Relaxed structures: WMoSi4

In WMoSi4, a fraction x of the Mo atoms was replaced by Ti. Every composition used one cell of 12 atoms with 2 of these sites, and the atoms and the lattice relaxed.

WMoSi4 (P-1), relaxed in PBE (VASP):
{"group": "P-1", "cell": {"a": 3.224, "b": 4.547, "c": 6.439, "alpha": 100.02, "beta": 104.49, "gamma": 110.76}, "sites": [["Mo", "1a", 0, 0, 0], ["Si", "2i", 0.1678, 0.5028, 0.833], ["Si", "2i", 0.3332, 0.9983, 0.6678], ["W", "1h", 0.5, 0.5, 0.5]]}

WTiSi4 (P-1), relaxed in PBE (VASP):
{"group": "P-1", "cell": {"a": 3.206, "b": 4.611, "c": 6.508, "alpha": 110.52, "beta": 90.06, "gamma": 110.31}, "sites": [["Si", "2i", 0.3338, 0.6669, 0.1698], ["Si", "2i", 0.334, 0.6678, 0.6659], ["Ti", "1a", 0, 0, 0], ["W", "1b", 0, 0, 0.5]]}
